Relaxed structures: HfVO4

Biaxial strain was applied to HfVO4 in the (001) plane. Positive strain is tensile. Indices refer to the conventional cell of the ordered crystal (Pc). The atoms and the rest of the lattice relaxed, so that the only stress is the imposed one.

HfVO4 (Pc), -2% biaxial strain in the (001) plane, spin-polarized, relaxed in PBEsol (Quantum ESPRESSO):
{"group": "Pc", "cell": {"a": 4.792, "b": 4.755, "c": 5.38, "beta": 96.18}, "sites": [["Hf", "2a", 0.7028, 0.2851, 0.2883], ["O", "2a", 0.0906, 0.0399, 0.3668], ["O", "2a", 0.4355, 0.4453, 0.9581], ["O", "2a", 0.5779, 0.071, 0.6072], ["O", "2a", 0.9531, 0.4693, 0.6024], ["V", "2a", 0.24, 0.2282, 0.6772]]}

HfVO4 (Pc), -1% biaxial strain in the (001) plane, spin-polarized, relaxed in PBEsol (Quantum ESPRESSO):
{"group": "Pc", "cell": {"a": 4.841, "b": 4.803, "c": 5.335, "beta": 96.35}, "sites": [["Hf", "2a", 0.7033, 0.2847, 0.2879], ["O", "2a", 0.0904, 0.0404, 0.3652], ["O", "2a", 0.4375, 0.4466, 0.9583], ["O", "2a", 0.5759, 0.0697, 0.6063], ["O", "2a", 0.9527, 0.465, 0.6057], ["V", "2a", 0.2402, 0.2271, 0.6766]]}

HfVO4 (Pc), +1% biaxial strain in the (001) plane, spin-polarized, relaxed in PBEsol (Quantum ESPRESSO):
{"group": "Pc", "cell": {"a": 4.938, "b": 4.9, "c": 5.249, "beta": 96.79}, "sites": [["Hf", "2a", 0.7035, 0.2843, 0.2876], ["O", "2a", 0.0909, 0.043, 0.3609], ["O", "2a", 0.4414, 0.4484, 0.9586], ["O", "2a", 0.5723, 0.0676, 0.6047], ["O", "2a", 0.9516, 0.4561, 0.6132], ["V", "2a", 0.2404, 0.2249, 0.6749]]}

HfVO4 (Pc), +2% biaxial strain in the (001) plane, spin-polarized, relaxed in PBEsol (Quantum ESPRESSO):
{"group": "Pc", "cell": {"a": 4.987, "b": 4.949, "c": 5.209, "beta": 97.04}, "sites": [["Hf", "2a", 0.7032, 0.2842, 0.2878], ["O", "2a", 0.0917, 0.0449, 0.3583], ["O", "2a", 0.4433, 0.4492, 0.9586], ["O", "2a", 0.5708, 0.0668, 0.6044], ["O", "2a", 0.9508, 0.4517, 0.6173], ["V", "2a", 0.2401, 0.2237, 0.6736]]}

HfVO4 (Pc), +2% biaxial strain in the (001) plane, other dimensions held, spin-polarized, relaxed in PBEsol (Quantum ESPRESSO):
{"group": "Pc", "cell": {"a": 4.988, "b": 4.949, "c": 5.292, "beta": 96.67}, "sites": [["Hf", "2a", 0.7039, 0.2853, 0.2884], ["O", "2a", 0.0911, 0.0443, 0.3601], ["O", "2a", 0.445, 0.4486, 0.9566], ["O", "2a", 0.5693, 0.0649, 0.6036], ["O", "2a", 0.9502, 0.4506, 0.6167], ["V", "2a", 0.2405, 0.2222, 0.6747]]}
